Relaxed structures: WMoO6

Shear strain was applied to WMoO6 between [100] and [001]. The strain is the decrease of the right angle between them, in hundredths of a radian. Indices refer to the conventional cell of the ordered crystal (Pmma). On the tetragonal axes of the simpler crystal in which Mo and W aren't told apart, [001] is of the type <001> and [100] is of the type <110>. Only the atoms relaxed in the strained cells.

WMoO6 (Pmma), +1.2% shear strain between [100] and [001], relaxed in PBE (VASP):
{"group": "P2/m", "cell": {"a": 4.067, "b": 7.538, "c": 7.539, "beta": 90.69}, "sites": [["Mo", "2m", 0.0764, 0, 0.7505], ["O", "1a", 0, 0, 0], ["O", "1b", 0, 0.5, 0], ["O", "1c", 0, 0, 0.5], ["O", "1f", 0, 0.5, 0.5], ["O", "2m", 0.498, 0, 0.7515], ["O", "2n", 0.4943, 0.5, 0.7488], ["O", "4o", 0.0016, 0.2492, 0.25], ["W", "2n", 0.073, 0.5, 0.2504]]}

WMoO6 (Pmma), +2.4% shear strain between [100] and [001], relaxed in PBE (VASP):
{"group": "P2/m", "cell": {"a": 4.068, "b": 7.538, "c": 7.54, "beta": 91.38}, "sites": [["Mo", "2m", 0.0764, 0, 0.7509], ["O", "1a", 0, 0, 0], ["O", "1b", 0, 0.5, 0], ["O", "1c", 0, 0, 0.5], ["O", "1f", 0, 0.5, 0.5], ["O", "2m", 0.498, 0, 0.7531], ["O", "2n", 0.4944, 0.5, 0.7477], ["O", "4o", 0.0016, 0.2492, 0.25], ["W", "2n", 0.0729, 0.5, 0.2509]]}

WMoO6 (Pmma), +3.6% shear strain between [100] and [001], relaxed in PBE (VASP):
{"group": "P2/m", "cell": {"a": 4.068, "b": 7.538, "c": 7.54, "beta": 92.06}, "sites": [["Mo", "2m", 0.0763, 0, 0.7514], ["O", "1a", 0, 0, 0], ["O", "1b", 0, 0.5, 0], ["O", "1c", 0, 0, 0.5], ["O", "1f", 0, 0.5, 0.5], ["O", "2m", 0.4979, 0, 0.7546], ["O", "2n", 0.4944, 0.5, 0.7465], ["O", "4o", 0.0016, 0.2492, 0.2501], ["W", "2n", 0.0729, 0.5, 0.2513]]}
